Li3Mn5Tl4O12 (C2/m)

The starting structure is that of Li7Co5O12 (C2/m), with Co replaced by Mn, and the Li on one of its sites replaced by Tl.

Method
VASP relaxed the atoms and the lattice in PBE+U, with PBE PAW potentials (Li_sv, O, Mn_pv, Tl_d), a 520 eV cutoff, Gaussian smearing of 0.05 eV, U = 3.9 eV on Mn d and 5×5×2 k-points along the computed cell's own vectors. r2SCAN was run once at that geometry, with no U, from the same starting spins. The spins are collinear and spin–orbit coupling is left out, so no moment has an orbital part. An atom's moment is the part within a sphere round it, so the atoms' moments needn't add up to the cell's. In a test, such moments on V to Ni lay typically 0.2 to 0.4 μB from measured ordered moments. In a test, a search of spin orders like the one below ended with antiparallel spins for three in four known antiferromagnets, and with parallel ones for seven in eight ferromagnets.

Computing times, on virtual CPUs of a shared Intel Xeon server
Method | k-points | Work | Runs | Total CPU time
PBE+U (VASP) | 5×5×2 | 1 cell of 24 atoms, relaxed | 7 | 3.8 h
r2SCAN (VASP) | 5×5×2 | 1 cell of 24 atoms, fixed geometry | 1 | 75 min
A total includes any relaxation, mostly from another method's geometry, and further runs for band edges, spin states, other properties or references, whose cells and meshes can differ.

In a metal, r2SCAN tends to overstate moments. The PBE+U formation energy is against the pure elements, each relaxed by the same method but with no U on Mn. It includes the fitted corrections of Wang et al. (2021) that the Materials Project uses: −0.687 eV for each O and −1.668 eV for each Mn. In a test on known compounds, such values lay typically 0.05 eV per atom from measured enthalpies, and over 0.18 in one case of ten. It doesn't show whether the crystal is stable against other compounds.

Results
Net spin moment of the 24-atom cell: PBE+U gives 4.95 μB, r2SCAN gives 4.91 μB
Formation energy: PBE+U gives −1.602 eV/atom
Volume: PBE+U gives 12.33 Å³ per atom

In PBE+U the state given has antiparallel spins that don't cancel, and no gap or one of under 0.1 eV. Its spins started with sizes of 5 μB on Mn. The crystal was first relaxed from a start with parallel spins, and two other patterns of signs were then tried at that geometry. The lower lay 33 meV per atom of Mn below the first state, so it was relaxed in its turn and is the one given. The first had parallel spins, with a net moment of 24.75 μB for this cell. An order that wasn't tried may lie lower. The relaxation kept the symmetry of the atoms and their starting spins. Any distortions of under 0.02 Å were then averaged out.

Structure
The crystal is monoclinic (C2/m). Its 24-atom cell in JSON:
{"lattice_angstrom": [[2.8144, -4.8769, -0.0184], [2.8144, 4.8769, -0.0184], [-1.925, 0.0, 10.7903]], "species": ["Li", "Li", "Li", "O", "O", "O", "O", "O", "O", "O", "O", "O", "O", "O", "O", "Mn", "Mn", "Mn", "Mn", "Mn", "Tl", "Tl", "Tl", "Tl"], "fractional": [[0.2522, 0.2522, 0.7857], [0.7478, 0.7478, 0.2143], [0.0, 0.0, 0.0], [0.4532, 0.7948, 0.3864], [0.7008, 0.0331, 0.1162], [0.3959, 0.3959, 0.1196], [0.9669, 0.2992, 0.8838], [0.2052, 0.5468, 0.6136], [0.6041, 0.6041, 0.8804], [0.8695, 0.8695, 0.6131], [0.2992, 0.9669, 0.8838], [0.5468, 0.2052, 0.6136], [0.1305, 0.1305, 0.3869], [0.7948, 0.4532, 0.3864], [0.0331, 0.7008, 0.1162], [0.3355, 0.6645, 0.0], [0.5, 0.5, 0.5], [0.8377, 0.1623, 0.5], [0.6645, 0.3355, 0.0], [0.1623, 0.8377, 0.5], [0.5848, 0.9149, 0.7527], [0.4152, 0.0851, 0.2473], [0.0851, 0.4152, 0.2473], [0.9149, 0.5848, 0.7527]]}

Spin moments in μB, in the same order of atoms:
PBE+U: 0.00 0.00 0.00 0.01 0.00 0.00 0.00 0.01 0.00 0.02 0.02 0.00 0.02 0.00 0.02 4.56 4.58 −4.56 −4.56 4.56 0.01 0.01 0.01 0.01
r2SCAN: 0.00 0.00 0.00 0.02 0.00 0.00 0.00 0.02 0.00 0.04 0.02 0.00 0.04 0.00 0.02 4.43 4.45 −4.42 −4.42 4.43 0.01 0.01 0.01 0.01